Crystal record: K2Na2Mn3O6 (P-1)

The starting structure is that of K4Ni3O6 (C2/m), with Ni replaced by Mn, and the K on one of its sites replaced by Na.

VASP relaxed the atoms and the lattice in PBE+U, with PBE PAW potentials (O, Na_pv, K_sv, Mn_pv), a 520 eV cutoff, Gaussian smearing of 0.05 eV, U = 3.9 eV on Mn d and 4×3×2 k-points along the computed cell's own vectors. r2SCAN was run once at that geometry, with no U, from the same starting spins. The spins are collinear and spin–orbit coupling is left out, so no moment has an orbital part. An atom's moment is the part within a sphere round it, so the atoms' moments needn't add up to the cell's. In a test, such moments on V to Ni lay typically 0.2 to 0.4 μB from measured ordered moments. In a test, a search of spin orders like the one below ended with antiparallel spins for three in four known antiferromagnets, and with parallel ones for seven in eight ferromagnets.

Computing times, on virtual CPUs of a shared Intel Xeon server
Method | k-points | Work | Runs | Total CPU time
PBE+U (VASP) | 4×3×2 | 1 cell of 26 atoms, relaxed | 40 | 27 h
r2SCAN (VASP) | 4×3×2 | 1 cell of 26 atoms, fixed geometry | 1 | 1.7 h
A total includes any relaxation, mostly from another method's geometry, and further runs for band edges, spin states, other properties or references, whose cells and meshes can differ.

A machine-learned potential finds that the relaxed structure, once disturbed, distorts and gains about 40 meV per atom or more. The PBE+U formation energy is against the pure elements, each relaxed by the same method but with no U on Mn. It includes the fitted corrections of Wang et al. (2021) that the Materials Project uses: −0.687 eV for each O and −1.668 eV for each Mn. In a test on known compounds, such values lay typically 0.05 eV per atom from measured enthalpies, and over 0.18 in one case of ten. It doesn't show whether the crystal is stable against other compounds.

The crystal is triclinic (P-1). Its 26-atom cell in fractional coordinates:
a, b, c = 6.173, 8.384, 9.043 Å; α, β, γ = 83.98°, 107.55°, 89.52°
O 0.1985 0.1646 0.9638
O 0.379 0.1532 0.6029
O 0.3015 0.8354 0.5362
O 0.121 0.8468 0.8971
O 0.1636 0.5086 0.9418
O 0.3364 0.4914 0.5582
O 0.6985 0.1646 0.4638
O 0.879 0.1532 0.1029
O 0.8015 0.8354 0.0362
O 0.621 0.8468 0.3971
O 0.6636 0.5086 0.4418
O 0.8364 0.4914 0.0582
Na 0.0387 0.0912 0.6771
Na 0.4613 0.9088 0.8229
Na 0.5387 0.0912 0.1771
Na 0.9613 0.9088 0.3229
K 0.0306 0.6481 0.6409
K 0.4694 0.3519 0.8591
K 0.5306 0.6481 0.1409
K 0.9694 0.3519 0.3591
Mn 0 0 0
Mn 0.5236 0.3288 0.5171
Mn 0.9764 0.6712 0.9829
Mn 0.5 0 0.5
Mn 0.0236 0.3288 0.0171
Mn 0.4764 0.6712 0.4829

Spin moments in μB, in the same order of atoms:
PBE+U: −0.01 0.01 0.01 −0.01 −0.03 0.03 0.01 −0.01 −0.01 0.01 0.03 −0.03 0.00 0.00 0.00 0.00 0.00 0.00 0.00 0.00 3.52 −3.74 3.74 −3.52 3.74 −3.74
r2SCAN: 0.04 −0.04 −0.04 0.04 0.03 −0.03 −0.04 0.04 0.04 −0.04 −0.03 0.03 0.00 0.00 0.00 0.00 0.00 0.00 0.00 0.00 3.34 −3.55 3.55 −3.34 3.55 −3.55

Property | Method and value
Net spin moment of the 26-atom cell | PBE+U gives 0.00 μB, r2SCAN gives 0.00 μB
Formation energy | PBE+U gives −1.789 eV/atom
Volume | PBE+U gives 17.05 Å³ per atom

In PBE+U the state given has antiparallel spins that cancel, and a gap at the computed k-points. Its spins started with sizes of 5 μB on Mn. The cell was doubled to hold this order. The crystal was first relaxed from a start with parallel spins, and two other patterns of signs were then tried at that geometry. The lower lay 5 meV per atom of Mn below the first state, so it was relaxed in its turn and is the one given. The first had parallel spins, with a net moment of 22.00 μB for this cell. So small a difference leaves the true order open. The relaxation kept the symmetry of the atoms and their starting spins. Any distortions of under 0.02 Å were then averaged out. The crystal started in the space group C2/m and ended in P-1. That change may belong to this one state at 0 K, and need not be seen in a sample.